Ta3VSe16I2 (F222)

Ta3VSe16I2 was built from Ta2Se8I (I422) by replacing 25% of the Ta by Nb in an ordered pattern, then replacing Nb by V.

Structure relaxed by PBEsol in the program VASP. Relaxed separately: the machine-learned potential PET-OMat-S.

Computing times, on virtual CPUs of a shared server
Method | k-points | One run
PBEsol (VASP) | 5×5×5 | 3.6 min on 16 CPUs
PET-OMat-S | n/a | under 1 s on 1 CPU
One run is the wall time to compute the 22-atom cell from scratch, at fixed geometry with those k-points, plus any analysis of its bands, orbitals and charges, which differs between methods.

Spin-orbit coupling is left out of the properties listed below, though the crystal holds I. The formation energy's elemental references include the I2 molecule.

{"space_group": "F222 (No. 22)", "abc_angstrom": [12.657, 13.312, 13.341], "angles": [90, 90, 90], "sites": [["Se", "16k", 0.1362, 0.3309, 0.1186], ["Se", "16k", 0.1283, 0.1182, 0.6666], ["Se", "16k", 0.126, 0.0961, 0.2169], ["Se", "16k", 0.1182, 0.285, 0.5945], ["I", "8e", 0.1548, 0, 0], ["V", "4c", 0.25, 0.25, 0.25], ["Ta", "4d", 0.25, 0.25, 0.75], ["Ta", "8j", 0.0069, 0.25, 0.25]]}

Property | PBEsol | PET-OMat-S
Band gap (eV) | 0.26 | n/a
Formation energy (eV/atom) | −0.542 | −0.518
Volume per atom (Å³) | 25.54 | 28.23
Bulk modulus (GPa) | n/a | 16

The PBEsol gap is so narrow that the bands may be crossed or inverted.

At 0 K, PET-OMat-S finds no imaginary vibration at the zone centre.